Relaxed structures: La

The outermost plane of La on both faces of a (0001) film of La was replaced by Y, Sm or Gd. The film has 3 atoms in its cell. They relaxed, at the in-plane lattice that an earlier step gave it.

A (0001) film of La, about 9 Å thick, relaxed in PBE (VASP):
3
Lattice="3.7706 0 0 -1.8853 3.2654 0 0 0 19.061" pbc="T T F"
La 1.885 1.088 6.607
La 0 0 9.531
La 0 2.177 12.454

A (0001) film of La, about 9 Å thick, with Y for the outermost La, relaxed in PBE (VASP):
3
Lattice="3.7706 0 0 -1.8853 3.2654 0 0 0 18.8567" pbc="T T F"
Y 1.885 1.088 6.628
La 0 0 9.428
Y 0 2.177 12.228

A (0001) film of La, about 9 Å thick, with Sm for the outermost La, spin-polarized, relaxed in PBE (VASP):
3
Lattice="3.7706 0 0 -1.8853 3.2654 0 0 0 18.8567" pbc="T T F"
Sm 1.885 1.088 6.365
La 0 0 9.428
Sm 0 2.177 12.492
